Relaxed structures: Mg2Cd3ZnTe6

The amount of Li in Mg2Cd3ZnTe6 was varied, by putting it in place of one Mg atom (site 1 of 2) in cells of 36 and 24 atoms. In each cell the atoms and the lattice relaxed.

Mg2Cd3ZnTe6 (Cm), relaxed in PBEsol:
{"group": "Cm", "cell": {"a": 14.978, "b": 4.521, "c": 12.843, "beta": 115.16}, "sites": [["Cd", "2a", 0.1681, 0.5, 0.3289], ["Cd", "2a", 0.3348, 0, 0.666], ["Cd", "2a", 0.4995, 0.5, 0.0039], ["Mg", "2a", 0.1673, 0.5, 0.839], ["Mg", "2a", 0.4975, 0.5, 0.4948], ["Te", "2a", 0.0039, 0.5, 0.6248], ["Te", "2a", 0.167, 0, 0.4566], ["Te", "2a", 0.1724, 0, 0.9689], ["Te", "2a", 0.3327, 0.5, 0.793], ["Te", "2a", 0.3337, 0.5, 0.2796], ["Te", "2a", 0.4913, 0, 0.1279], ["Zn", "2a", 0.3318, 0, 0.1666]]}

Li substituting for Mg (site 1 of 2) in Mg2Cd3ZnTe6 (Cm), 16.7% Li, relaxed in r2SCAN:
36
Lattice="7.5456 -6.823 -0.0118 -7.5456 -6.823 0.0118 5.4935 0 -11.6722" pbc="T T T"
Cd -2.016 -6.823 -11.65
Te 2.703 -9.067 -11.273
Te 10.264 -6.823 -11.3
Te 2.703 -4.579 -11.273
Mg 2.086 -11.344 -9.812
Li 2.126 -6.823 -9.789
Mg 2.086 -2.302 -9.812
Te 6.888 -9.094 -9.261
Te -0.569 -6.823 -9.256
Te 6.888 -4.552 -9.261
Cd 6.133 -11.409 -7.819
Cd 6.079 -6.823 -7.772
Cd 6.133 -2.237 -7.819
Te 3.357 -11.366 -7.294
Te 3.335 -6.823 -7.299
Te 3.357 -2.28 -7.294
Mg 2.762 -9.07 -5.799
Mg -4.777 -6.823 -5.779
Mg 2.762 -4.576 -5.799
Te -0.007 -9.102 -5.339
Te 7.552 -6.823 -5.345
Te -0.007 -4.544 -5.339
Cd 6.811 -9.095 -3.842
Cd -0.724 -6.823 -3.833
Cd 6.811 -4.551 -3.842
Te 4.039 -9.095 -3.279
Te -3.5 -6.823 -3.265
Te 4.039 -4.551 -3.279
Zn -4.051 -9.102 -1.9
Zn 3.461 -6.823 -1.943
Zn -4.051 -4.544 -1.9
Te 0.855 -11.38 -1.489
Te 0.84 -6.823 -1.478
Te 0.855 -2.266 -1.489
Cd -0.027 -9.111 -0.038
Cd -0.027 -4.535 -0.038

Li substituting for Mg (site 1 of 2) in Mg2Cd3ZnTe6 (Cm), 16.7% Li, relaxed in PBEsol:
36
Lattice="7.4696 -6.7639 -0.0111 -7.4696 -6.7639 0.0111 5.4374 0 -11.5847" pbc="T T T"
Cd -1.987 -6.764 -11.56
Te 2.675 -8.965 -11.19
Te 10.17 -6.764 -11.226
Te 2.675 -4.563 -11.19
Mg 2.067 -11.24 -9.747
Li 2.109 -6.764 -9.72
Mg 2.067 -2.288 -9.747
Te 6.806 -9.015 -9.188
Te -0.547 -6.764 -9.19
Te 6.806 -4.513 -9.188
Cd 6.075 -11.314 -7.763
Cd 6.075 -2.214 -7.763
Cd 6.013 -6.764 -7.713
Te 3.289 -6.764 -7.269
Te 3.329 -11.266 -7.243
Te 3.329 -2.261 -7.243
Mg 2.738 -8.988 -5.749
Mg -4.728 -6.764 -5.731
Mg 2.738 -4.54 -5.749
Te -0.021 -9.023 -5.298
Te 7.458 -6.764 -5.304
Te -0.021 -4.505 -5.298
Cd 6.743 -9.017 -3.81
Cd -0.715 -6.764 -3.802
Cd 6.743 -4.511 -3.81
Te 4.002 -9.018 -3.24
Te -3.462 -6.764 -3.23
Te 4.002 -4.51 -3.24
Zn -4.013 -9.021 -1.887
Zn 3.425 -6.764 -1.928
Zn -4.013 -4.506 -1.887
Te 0.842 -11.282 -1.476
Te 0.828 -6.764 -1.465
Te 0.842 -2.246 -1.476
Cd -0.024 -9.033 -0.038
Cd -0.024 -4.495 -0.038

Li substituting for Mg (site 1 of 2) in Mg2Cd3ZnTe6 (Cm), 25% Li, relaxed in r2SCAN:
24
Lattice="7.5284 2.2435 -0.0556 -0.0054 8.9917 -0.0024 1.9816 -2.2522 11.7643" pbc="T T T"
Cd 7.516 2.253 -0.04
Te 4.743 2.209 0.353
Te 4.739 6.778 0.355
Mg 4.12 4.493 1.825
Li 4.147 8.99 1.885
Te 1.451 -0.013 2.41
Te 1.374 4.503 2.425
Cd 8.131 4.446 3.84
Cd 8.079 9.032 3.861
Te 5.362 4.494 4.366
Te 5.337 8.984 4.369
Mg 4.771 2.222 5.887
Mg 4.781 6.761 5.9
Te 2.003 2.252 6.364
Te 2.007 6.734 6.361
Cd 8.808 2.237 7.843
Cd 8.794 6.741 7.858
Te 6.037 2.249 8.411
Te 6.026 6.733 8.434
Zn 5.492 0.01 9.804
Zn 5.474 4.477 9.816
Te 2.852 -0.013 10.248
Te 2.836 4.495 10.261
Cd 9.481 4.474 11.677

Li substituting for Mg (site 1 of 2) in Mg2Cd3ZnTe6 (Cm), 25% Li, relaxed in PBEsol:
24
Lattice="7.4479 2.2211 -0.0567 -0.0066 8.9062 -0.0035 1.959 -2.2324 11.683" pbc="T T T"
Cd 7.442 2.231 -0.035
Te 4.695 2.166 0.35
Te 4.687 6.735 0.349
Mg 4.079 4.45 1.798
Li 4.105 8.905 1.866
Te 1.451 -0.016 2.391
Te 1.348 4.461 2.411
Cd 8.048 4.397 3.808
Cd 7.99 8.948 3.83
Te 5.308 4.448 4.327
Te 5.268 8.899 4.309
Mg 4.725 2.196 5.855
Mg 4.734 6.699 5.86
Te 1.967 2.229 6.321
Te 1.969 6.668 6.314
Cd 8.717 2.213 7.79
Cd 8.699 6.675 7.804
Te 5.975 2.225 8.368
Te 5.96 6.669 8.384
Zn 5.43 0.008 9.739
Zn 5.411 4.434 9.746
Te 2.814 -0.016 10.181
Te 2.798 4.452 10.191
Cd 9.382 4.429 11.595
